Relaxed structures: Pb2Ti2P3Cl3

Hydrostatic pressure was applied to Pb2Ti2P3Cl3. The atoms and the lattice relaxed at each pressure.

Pb2Ti2P3Cl3 (P-6m2), at 0.5 GPa, relaxed in PBE:
{"group": "P-6m2", "cell": {"a": 6.334, "c": 6.06}, "sites": [["Cl", "3j", 0.1694, 0.3387, 0], ["P", "3k", 0.3856, 0.1928, 0.5], ["Pb", "1d", "1/3", "2/3", 0.5], ["Pb", "1e", "2/3", "1/3", 0], ["Ti", "2g", 0, 0, 0.2844]]}

Pb2Ti2P3Cl3 (P-6m2), at 1 GPa, relaxed in PBE:
{"group": "P-6m2", "cell": {"a": 6.308, "c": 6.046}, "sites": [["Cl", "3j", 0.1696, 0.3393, 0], ["P", "3k", 0.3877, 0.1938, 0.5], ["Pb", "1d", "1/3", "2/3", 0.5], ["Pb", "1e", "2/3", "1/3", 0], ["Ti", "2g", 0, 0, 0.2843]]}

Pb2Ti2P3Cl3 (P-6m2), at 1.5 GPa, relaxed in PBE:
{"group": "P-6m2", "cell": {"a": 6.285, "c": 6.031}, "sites": [["Cl", "3j", 0.1699, 0.3398, 0], ["P", "3k", 0.3895, 0.1947, 0.5], ["Pb", "1d", "1/3", "2/3", 0.5], ["Pb", "1e", "2/3", "1/3", 0], ["Ti", "2g", 0, 0, 0.2842]]}
